Computed properties of InBPAs (P3m1)

InBPAs was modelled from InGaPAs (P3m1; itself made from InP by substitution) by replacing Ga by B.

How was it computed?
The geometry is from PBEsol (VASP, 520 eV cutoff) under symmetry constraints. Single-point runs followed with r2SCAN (GPAW). Values from the machine-learned potential PET-MAD-S 1.6 follow a separate relaxation.

Computing times, on virtual CPUs of a shared server
Method | k-points | One run
PBEsol (VASP) | 10×10×5 | not given
r2SCAN (GPAW) | 10×10×5 | 2.8 min on 2 CPUs
PET-MAD-S 1.6 | n/a | under 1 s on 1 CPU
One run is the wall time to compute the 4-atom cell from scratch, at fixed geometry with those k-points, plus any analysis of its bands, orbitals and charges, which differs between methods.

The density of states is a broadened average over interpolated bands, and can be 20% or more from the value at the Fermi level itself. The formation energy's elemental references include orthorhombic P.

Where are the atoms?
data_InBPAs
_symmetry_space_group_name_H-M 'P3m1'
_symmetry_Int_Tables_number 156
_cell_length_a 3.712
_cell_length_b 3.712
_cell_length_c 6.393
_cell_angle_alpha 90
_cell_angle_beta 90
_cell_angle_gamma 120
loop_
_atom_site_label
_atom_site_fract_x
_atom_site_fract_y
_atom_site_fract_z
P1 0 0 0.3193
B1 0 0 0.0141
As1 0.3333 0.6667 0.9121
In1 0.3333 0.6667 0.5045

What does the calculation predict?
Property | Method and value
Band gap (eV) | PBEsol gives 0.00, r2SCAN gives 0.10
Formation energy (eV/atom) | PBEsol gives 0.151, PET-MAD-S 1.6 gives 0.028
Volume per atom (Å³) | PBEsol gives 19.07, PET-MAD-S 1.6 gives 19.33
Bulk modulus (GPa) | PET-MAD-S 1.6 gives 83
Density of states at E_F (states/eV per atom) | PBEsol gives 0.08
Shear modulus (GPa) | PET-MAD-S 1.6 gives 48

It has no band gap in PBEsol.

What is known of its stability?
At 0 K, PBEsol finds no imaginary vibration at the zone centre. In PBEsol it is unstable against its elements.